Relaxed structures: Bi3SbTe6

Biaxial strain was applied to Bi3SbTe6 in the (0001) plane. Positive strain is tensile. The atoms and the rest of the lattice relaxed, so that the only stress is the imposed one.

Bi3SbTe6 (R3m), -1% biaxial strain in the (0001) plane, relaxed in PBE+D3(BJ) (VASP):
{"group": "R3m", "cell": {"a": 4.31, "c": 61.055}, "sites": [["Bi", "3a", 0, 0, 0.2008], ["Bi", "3a", 0, 0, 0.699], ["Bi", "3a", 0, 0, 0.8], ["Sb", "3a", 0, 0, 0.3002], ["Te", "3a", 0, 0, 0.1043], ["Te", "3a", 0, 0, 0.3948], ["Te", "3a", 0, 0, 0.5004], ["Te", "3a", 0, 0, 0.6058], ["Te", "3a", 0, 0, 0.8965], ["Te", "3a", 0, 0, 0.9986]]}

Bi3SbTe6 (R3m), -2% biaxial strain in the (0001) plane, relaxed in PBE+D3(BJ) (VASP):
{"group": "R3m", "cell": {"a": 4.266, "c": 61.704}, "sites": [["Bi", "3a", 0, 0, 0.2007], ["Bi", "3a", 0, 0, 0.6989], ["Bi", "3a", 0, 0, 0.8001], ["Sb", "3a", 0, 0, 0.3002], ["Te", "3a", 0, 0, 0.1043], ["Te", "3a", 0, 0, 0.3947], ["Te", "3a", 0, 0, 0.5004], ["Te", "3a", 0, 0, 0.6058], ["Te", "3a", 0, 0, 0.8965], ["Te", "3a", 0, 0, 0.9986]]}

Bi3SbTe6 (R3m), -3% biaxial strain in the (0001) plane, relaxed in PBE+D3(BJ) (VASP):
{"group": "Cm", "cell": {"a": 7.313, "b": 4.223, "c": 20.936, "beta": 96.69}, "sites": [["Bi", "2a", 0.1988, 0.5, 0.0964], ["Bi", "2a", 0.2008, 0, 0.602], ["Bi", "2a", 0.3002, 0.5, 0.4004], ["Sb", "2a", 0.3001, 0, 0.9006], ["Te", "2a", 0.0005, 0.5, 0.5013], ["Te", "2a", 0.1044, 0, 0.3132], ["Te", "2a", 0.1057, 0.5, 0.8174], ["Te", "2a", 0.3946, 0, 0.1839], ["Te", "2a", 0.3965, 0.5, 0.6893], ["Te", "2a", 0.4984, 0.5, 0.9955]]}

Bi3SbTe6 (R3m), -3% biaxial strain in the (0001) plane, other dimensions held, relaxed in PBE+D3(BJ) (VASP):
{"group": "Cm", "cell": {"a": 7.313, "b": 4.223, "c": 20.274, "beta": 96.89}, "sites": [["Bi", "2a", 0.1992, 0.5, 0.0976], ["Bi", "2a", 0.201, 0, 0.6032], ["Bi", "2a", 0.2997, 0.5, 0.3991], ["Sb", "2a", 0.2999, 0, 0.8994], ["Te", "2a", 0.0004, 0.5, 0.5013], ["Te", "2a", 0.1033, 0, 0.3098], ["Te", "2a", 0.1049, 0.5, 0.8145], ["Te", "2a", 0.3956, 0, 0.1871], ["Te", "2a", 0.3974, 0.5, 0.6926], ["Te", "2a", 0.4985, 0.5, 0.9954]]}
